Relaxed structures: CaSn3S4

In CaSn3S4, one S atom in 16 (next to 2 Ca and 4 Sn) was replaced by P, As or Br. All runs used one cell of 32 atoms, in which the atoms and the lattice relaxed.

CaSn3S4 (Cmmm), relaxed in r2SCAN (our DFT code):
{"group": "Cmmm", "cell": {"a": 8.22, "b": 11.605, "c": 4.096}, "sites": [["Ca", "2a", 0, 0, 0], ["S", "4h", 0.2432, 0, 0.5], ["S", "4i", 0, 0.2466, 0], ["Sn", "2b", 0, 0.5, 0], ["Sn", "4f", 0.25, 0.25, 0.5]]}

CaSn3S4 (Cmmm), relaxed in PBEsol (our DFT code):
{"group": "Cmmm", "cell": {"a": 8.133, "b": 11.478, "c": 4.049}, "sites": [["Ca", "2a", 0, 0, 0], ["S", "4h", 0.2432, 0, 0.5], ["S", "4i", 0, 0.2467, 0], ["Sn", "2b", 0, 0.5, 0], ["Sn", "4f", 0.25, 0.25, 0.5]]}

CaSn3S4 (Cmmm), relaxed in LDA (CP2K):
{"group": "Cmmm", "cell": {"a": 8.065, "b": 11.388, "c": 4.019}, "sites": [["Ca", "2a", 0, 0, 0], ["S", "4h", 0.2433, 0, 0.5], ["S", "4i", 0, 0.2469, 0], ["Sn", "2b", 0, 0.5, 0], ["Sn", "4f", 0.25, 0.25, 0.5]]}

P substituting for S (next to 2 Ca and 4 Sn) in CaSn3S4 (Cmmm), 1 in 16, relaxed in r2SCAN (our DFT code) (doubtful: the cells may differ in a second way, such as a distortion that only some of them made, so their differences needn't come from the stated change):
{"group": "Imm2", "cell": {"a": 11.545, "b": 16.31, "c": 8.33}, "sites": [["Ca", "4d", 0, 0.1272, 0.9915], ["Ca", "4d", 0, 0.3769, 0.0023], ["P", "2a", 0, 0, 0.2522], ["S", "2a", 0, 0, 0.7537], ["S", "2b", 0, 0.5, 0.2395], ["S", "2b", 0, 0.5, 0.7503], ["S", "4d", 0, 0.2483, 0.2358], ["S", "4d", 0, 0.2579, 0.7604], ["S", "8e", 0.2466, 0.1254, 0.0201], ["S", "8e", 0.2469, 0.3765, 0.0155], ["Sn", "4c", 0.2411, 0, 0.238], ["Sn", "4c", 0.2483, 0.5, 0.2363], ["Sn", "4d", 0, 0.12, 0.4817], ["Sn", "4d", 0, 0.3738, 0.5103], ["Sn", "8e", 0.2496, 0.2503, 0.2374]]}

P substituting for S (next to 2 Ca and 4 Sn) in CaSn3S4 (Cmmm), 1 in 16, relaxed in PBEsol (our DFT code):
{"group": "Imm2", "cell": {"a": 11.438, "b": 16.137, "c": 8.138}, "sites": [["Ca", "4d", 0, 0.1269, 0.996], ["Ca", "4d", 0, 0.3768, 0.0021], ["P", "2a", 0, 0, 0.2507], ["S", "2a", 0, 0, 0.7568], ["S", "2b", 0, 0.5, 0.2457], ["S", "2b", 0, 0.5, 0.7539], ["S", "4d", 0, 0.2498, 0.2416], ["S", "4d", 0, 0.2553, 0.7624], ["S", "8e", 0.2469, 0.1251, 0.0014], ["S", "8e", 0.247, 0.3758, 0.0008], ["Sn", "4c", 0.2425, 0, 0.2501], ["Sn", "4c", 0.2491, 0, 0.7493], ["Sn", "4d", 0, 0.1207, 0.4867], ["Sn", "4d", 0, 0.3744, 0.5052], ["Sn", "8e", 0.2482, 0.25, 0.7493]]}

P substituting for S (next to 2 Ca and 4 Sn) in CaSn3S4 (Cmmm), 1 in 16, relaxed in LDA (CP2K):
{"group": "Imm2", "cell": {"a": 11.353, "b": 16.011, "c": 8.072}, "sites": [["Ca", "4d", 0, 0.1268, 0.9962], ["Ca", "4d", 0, 0.3769, 0.0017], ["P", "2a", 0, 0, 0.2521], ["S", "2a", 0, 0, 0.7566], ["S", "2b", 0, 0.5, 0.2458], ["S", "2b", 0, 0.5, 0.7538], ["S", "4d", 0, 0.25, 0.2414], ["S", "4d", 0, 0.255, 0.7617], ["S", "8e", 0.2471, 0.1252, 0.0046], ["S", "8e", 0.2472, 0.3759, 0.0044], ["Sn", "4c", 0.2422, 0, 0.2466], ["Sn", "4c", 0.2493, 0, 0.7463], ["Sn", "4d", 0, 0.1207, 0.487], ["Sn", "4d", 0, 0.3745, 0.5046], ["Sn", "8e", 0.2484, 0.2497, 0.7462]]}

As substituting for S (next to 2 Ca and 4 Sn) in CaSn3S4 (Cmmm), 1 in 16, relaxed in r2SCAN (our DFT code) (doubtful: the cells may differ in a second way, such as a distortion that only some of them made, so their differences needn't come from the stated change):
{"group": "Imm2", "cell": {"a": 11.554, "b": 16.371, "c": 8.36}, "sites": [["As", "2a", 0, 0, 0.25], ["Ca", "4d", 0, 0.1291, 0.9936], ["Ca", "4d", 0, 0.3772, 0.0069], ["S", "2a", 0, 0, 0.7632], ["S", "2b", 0, 0.5, 0.2513], ["S", "2b", 0, 0.5, 0.7576], ["S", "4d", 0, 0.2498, 0.2473], ["S", "4d", 0, 0.2578, 0.7705], ["S", "8e", 0.2461, 0.3758, 0.9816], ["S", "8e", 0.2469, 0.1255, 0.9805], ["Sn", "4c", 0.2452, 0, 0.7646], ["Sn", "4c", 0.2498, 0, 0.2687], ["Sn", "4d", 0, 0.1222, 0.4851], ["Sn", "4d", 0, 0.3737, 0.5018], ["Sn", "8e", 0.2448, 0.251, 0.7631]]}

As substituting for S (next to 2 Ca and 4 Sn) in CaSn3S4 (Cmmm), 1 in 16, relaxed in PBEsol (our DFT code):
{"group": "Imm2", "cell": {"a": 11.447, "b": 16.192, "c": 8.153}, "sites": [["As", "2a", 0, 0, 0.2483], ["Ca", "4d", 0, 0.129, 0.9921], ["Ca", "4d", 0, 0.377, 0.0033], ["S", "2a", 0, 0, 0.7576], ["S", "2b", 0, 0.5, 0.2454], ["S", "2b", 0, 0.5, 0.7542], ["S", "4d", 0, 0.25, 0.2425], ["S", "4d", 0, 0.2571, 0.7624], ["S", "8e", 0.2466, 0.3758, 0.9998], ["S", "8e", 0.2472, 0.1253, 0.0004], ["Sn", "4c", 0.2479, 0, 0.2521], ["Sn", "4c", 0.2489, 0, 0.7507], ["Sn", "4d", 0, 0.1221, 0.4918], ["Sn", "4d", 0, 0.3737, 0.5015], ["Sn", "8e", 0.2486, 0.251, 0.7502]]}

As substituting for S (next to 2 Ca and 4 Sn) in CaSn3S4 (Cmmm), 1 in 16, relaxed in LDA (CP2K):
{"group": "Imm2", "cell": {"a": 11.362, "b": 16.071, "c": 8.081}, "sites": [["As", "2a", 0, 0, 0.2492], ["Ca", "4d", 0, 0.1285, 0.993], ["Ca", "4d", 0, 0.3769, 0.0029], ["S", "2a", 0, 0, 0.7577], ["S", "2b", 0, 0.5, 0.2457], ["S", "2b", 0, 0.5, 0.754], ["S", "4d", 0, 0.2502, 0.2425], ["S", "4d", 0, 0.2565, 0.7619], ["S", "8e", 0.2467, 0.3757, 0], ["S", "8e", 0.2474, 0.1254, 0.0002], ["Sn", "4c", 0.2475, 0, 0.2519], ["Sn", "4c", 0.2491, 0, 0.7508], ["Sn", "4d", 0, 0.122, 0.4917], ["Sn", "4d", 0, 0.3737, 0.5014], ["Sn", "8e", 0.2485, 0.2507, 0.7501]]}

Br substituting for S (next to 2 Ca and 4 Sn) in CaSn3S4 (Cmmm), 1 in 16, relaxed in r2SCAN (our DFT code) (doubtful: the cells may differ in a second way, such as a distortion that only some of them made, so their differences needn't come from the stated change):
{"group": "Imm2", "cell": {"a": 11.725, "b": 16.355, "c": 8.499}, "sites": [["Br", "2a", 0, 0, 0.2303], ["Ca", "4d", 0, 0.1297, 0.9977], ["Ca", "4d", 0, 0.3744, 0.0038], ["S", "2a", 0, 0, 0.7663], ["S", "2b", 0, 0.5, 0.249], ["S", "2b", 0, 0.5, 0.7801], ["S", "4d", 0, 0.2463, 0.7598], ["S", "4d", 0, 0.2545, 0.2506], ["S", "8e", 0.2445, 0.3747, 0.9805], ["S", "8e", 0.2457, 0.126, 0.9718], ["Sn", "4c", 0.2289, 0.5, 0.7718], ["Sn", "4c", 0.2458, 0, 0.7621], ["Sn", "4d", 0, 0.1317, 0.5352], ["Sn", "4d", 0, 0.3751, 0.4756], ["Sn", "8e", 0.2496, 0.2504, 0.763]]}

Br substituting for S (next to 2 Ca and 4 Sn) in CaSn3S4 (Cmmm), 1 in 16, relaxed in PBEsol (our DFT code):
{"group": "Imm2", "cell": {"a": 11.575, "b": 16.313, "c": 8.156}, "sites": [["Br", "2a", 0, 0, 0.2317], ["Ca", "4d", 0, 0.1299, 0.9915], ["Ca", "4d", 0, 0.3751, 0.0019], ["S", "2a", 0, 0, 0.7602], ["S", "2b", 0, 0.5, 0.2422], ["S", "2b", 0, 0.5, 0.7606], ["S", "4d", 0, 0.2505, 0.7532], ["S", "4d", 0, 0.2507, 0.2441], ["S", "8e", 0.246, 0.3746, 0.9988], ["S", "8e", 0.2469, 0.1249, 0.998], ["Sn", "4c", 0.2355, 0.5, 0.7536], ["Sn", "4c", 0.2488, 0, 0.7523], ["Sn", "4d", 0, 0.1329, 0.5206], ["Sn", "4d", 0, 0.3757, 0.4894], ["Sn", "8e", 0.2471, 0.2489, 0.2514]]}

Br substituting for S (next to 2 Ca and 4 Sn) in CaSn3S4 (Cmmm), 1 in 16, relaxed in LDA (CP2K):
{"group": "Imm2", "cell": {"a": 11.487, "b": 16.184, "c": 8.098}, "sites": [["Br", "2a", 0, 0, 0.2316], ["Ca", "4d", 0, 0.13, 0.9918], ["Ca", "4d", 0, 0.3749, 0.0022], ["S", "2a", 0, 0, 0.7607], ["S", "2b", 0, 0.5, 0.2427], ["S", "2b", 0, 0.5, 0.7609], ["S", "4d", 0, 0.2505, 0.2447], ["S", "4d", 0, 0.2506, 0.7532], ["S", "8e", 0.2462, 0.3746, 0.9959], ["S", "8e", 0.2469, 0.1249, 0.995], ["Sn", "4c", 0.2356, 0.5, 0.7561], ["Sn", "4c", 0.2485, 0, 0.7546], ["Sn", "4d", 0, 0.1327, 0.5203], ["Sn", "4d", 0, 0.3759, 0.4902], ["Sn", "8e", 0.2474, 0.2488, 0.2536]]}
